Relaxed structures: VWMoMn

The V and W atoms of VWMoMn were arranged in different patterns on the sites that they share. All patterns used one cell of 16 atoms with 8 of these sites, and the atoms and the lattice relaxed.

VWMoMn (F-43m), relaxed in r2SCAN (VASP):
{"group": "F-43m", "cell": {"a": 6.051}, "sites": [["Mn", "4d", 0.25, 0.25, 0.75], ["Mo", "4c", 0.25, 0.25, 0.25], ["V", "4a", 0, 0, 0], ["W", "4b", 0, 0, 0.5]]}

VWMoMn (F-43m), relaxed in PBEsol (VASP):
{"group": "F-43m", "cell": {"a": 6.013}, "sites": [["Mn", "4d", 0.25, 0.25, 0.75], ["Mo", "4c", 0.25, 0.25, 0.25], ["V", "4a", 0, 0, 0], ["W", "4b", 0, 0, 0.5]]}

VWMoMn (P-43m), relaxed in PBEsol (VASP):
{"group": "P-43m", "cell": {"a": 6.009}, "sites": [["Mn", "4e", 0.2481, 0.2481, 0.2481], ["Mo", "4e", 0.2446, 0.2446, 0.7554], ["V", "1a", 0, 0, 0], ["V", "3d", 0, 0, 0.5], ["W", "1b", 0.5, 0.5, 0.5], ["W", "3c", 0, 0.5, 0.5]]}

VWMoMn (P4/nmm), relaxed in r2SCAN (VASP):
{"group": "P4/nmm", "origin": 2, "cell": {"a": 4.28, "c": 6.037}, "sites": [["Mn", "2c", 0.25, 0.25, 0.7537], ["Mo", "2c", 0.25, 0.25, 0.2406], ["V", "2a", 0.25, 0.75, 0], ["W", "2b", 0.25, 0.75, 0.5]]}

VWMoMn (P4/nmm), relaxed in PBEsol (VASP):
{"group": "P4/nmm", "origin": 2, "cell": {"a": 4.251, "c": 6.0}, "sites": [["Mn", "2c", 0.25, 0.25, 0.7539], ["Mo", "2c", 0.25, 0.25, 0.2393], ["V", "2a", 0.25, 0.75, 0], ["W", "2b", 0.25, 0.75, 0.5]]}
